Y4AlBi5 (I4/m)

Y4AlBi5 was derived from Y4ScSb5 (I4/m) by replacing Sc by Al, then replacing Sb by Bi.

How was it computed?
Structure relaxed by r2SCAN in the program VASP. Also run on that structure: BEEF-vdW (VASP). Relaxed separately: PBEsol (VASP) and the machine-learned potential PET-OMAD-S.

Computing times, on virtual CPUs of a shared Intel Xeon server
Method | k-points | One run
r2SCAN (VASP) | 6×6×6 | not given
r2SCAN (GPAW) | 6×6×6 | 25 min on 8 CPUs
PBEsol (VASP) | 6×6×6 | not given
BEEF-vdW (VASP) | 6×6×6 | not given
HSE06 (VASP) | 6×6×6 | not given
PET-OMAD-S | n/a | under 1 s on 1 CPU
One run is the wall time to compute the 10-atom cell from scratch, at fixed geometry with those k-points, plus any analysis of its bands, orbitals and charges, which differs between methods. HSE06 (VASP) takes its exact exchange from every second k-point along each axis.

BEEF-vdW is a GGA with nonlocal correlation for dispersion forces, fitted with surface chemistry in mind. The density of states is a broadened average over interpolated bands, and can be 20% or more from the value at the Fermi level itself.

Where are the atoms?
The crystal is tetragonal (I4/m). Its primitive cell in fractional coordinates:
a, b, c = 7.681, 7.681, 7.681 Å; α, β, γ = 99.6°, 99.6°, 131.79°
Al 0 0 0
Y 0.1979 0.4054 0.6032
Y 0.8021 0.5946 0.3968
Y 0.5946 0.1979 0.7925
Y 0.4054 0.8021 0.2075
Bi 0.5 0.5 0
Bi 0.0976 0.7131 0.8107
Bi 0.9024 0.2869 0.1893
Bi 0.2869 0.0976 0.3845
Bi 0.7131 0.9024 0.6155

What is known of its stability?
At 0 K, PET-OMAD-S finds it unstable, with imaginary vibration at the zone centre (down to 35i cm⁻¹).

What does the calculation predict?
Property | r2SCAN | PBEsol | PET-OMAD-S | BEEF-vdW
Formation energy (eV/atom) | −0.772 | −0.634 | −0.659 | n/a
Volume per atom (Å³) | 30.84 | 29.73 | 29.68 | n/a
Bulk modulus (GPa) | n/a | n/a | 55 | n/a
Density of states at E_F (states/eV per atom) | 0.33 | 0.40 | n/a | 0.41

It has no band gap in r2SCAN, and the states at the Fermi level are mainly Y d and Bi p. It has none in HSE06 either.